CuSbF2Cl2 (P4mm)

The starting structure is that of PbFCl (P4/nmm), with Pb replaced by equal parts of Cu and Sb in one ordered arrangement.

PBE+D3(BJ): plane-wave DFT (VASP), gave the structure

Computing times, on virtual CPUs of a shared server
Method | k-points | One run
PBE+D3(BJ) (VASP) | 10×10×4 | 4.7 min on 1 CPU
LAK (VASP) | 10×10×4 | 3.9 min on 8 CPUs
One run is the wall time to compute the 6-atom cell from scratch, at fixed geometry with those k-points, plus any analysis of its bands, orbitals and charges, which differs between methods.

A machine-learned potential finds that this structure, once disturbed, distorts and gains at least 101 meV per atom. The density of states is a broadened average over interpolated bands, and can be 20% or more from the value at the Fermi level itself.

Tetragonal, P4mm (No. 99), with a = 3.657 Å, c = 7.985 Å
F 2c (0, 1/2, 0.958)
Cl 1b (1/2, 1/2, 0.630), 1a (0, 0, 0.306)
Cu 1b (1/2, 1/2, 0.330)
Sb 1a (0, 0, 0.819)

Property | PBE+D3(BJ)
Formation energy (eV/atom) | −1.243
Volume per atom (Å³) | 17.80
Density of states at E_F (states/eV per atom) | 0.12

It has no band gap in PBE+D3(BJ), and the states at the Fermi level are mainly Cu d.